Monoclinic NiAuSn6Bi2 from first principles

NiAuSn6Bi2 was built from PdAuSn6Bi2 (P2; itself made from AuSn4 by substitution) by replacing Pd by Ni.

How was it computed?
PBEsol: plane-wave DFT (VASP), gave the structure
PET-OMat-S: machine-learned potential, relaxed for itself

Computing times, on virtual CPUs of a shared Intel Xeon server
Method | k-points | One run
PBEsol (VASP) | 5×5×5 | 2.5 min on 4 CPUs
PET-OMat-S | n/a | under 1 s on 1 CPU
One run is the wall time to compute the 10-atom cell from scratch, at fixed geometry with those k-points, plus any analysis of its bands, orbitals and charges, which differs between methods.

In a related crystal, the density of states at E_F still moved on a denser k-mesh. The properties listed below are for a state with no moment on Ni. The density of states is a broadened average over interpolated bands, and can be 20% or more from the value at the Fermi level itself.

What does the calculation predict?
Property | PBEsol | PET-OMat-S
Formation energy (eV/atom) | −0.103 | −0.054
Volume per atom (Å³) | 24.55 | 26.03
Bulk modulus (GPa) | n/a | 48
Density of states at E_F (states/eV per atom) | 0.41 | n/a

It has no band gap in PBEsol.

What is known of its stability?
At 0 K, PET-OMat-S finds no imaginary vibration in a supercell of 80 atoms.

Where are the atoms?
The crystal is monoclinic (P2). Its primitive cell in extended XYZ format, in Å:
10
Lattice="-3.094 0 -5.7036 0 -6.4937 0 -3.5228 0 5.7256" pbc="T T T"
Ni -1.547 -3.188 -2.852
Sn -3.363 -1.239 -3.101
Sn -3.254 -1.239 3.123
Sn -1.832 -2.199 -0.35
Sn -2.772 -4.255 4.066
Sn -3.844 -4.255 -4.044
Sn -4.785 -2.199 0.372
Au 0 -0.004 0
Bi -2.417 -5.321 -1.327
Bi -4.2 -5.321 1.349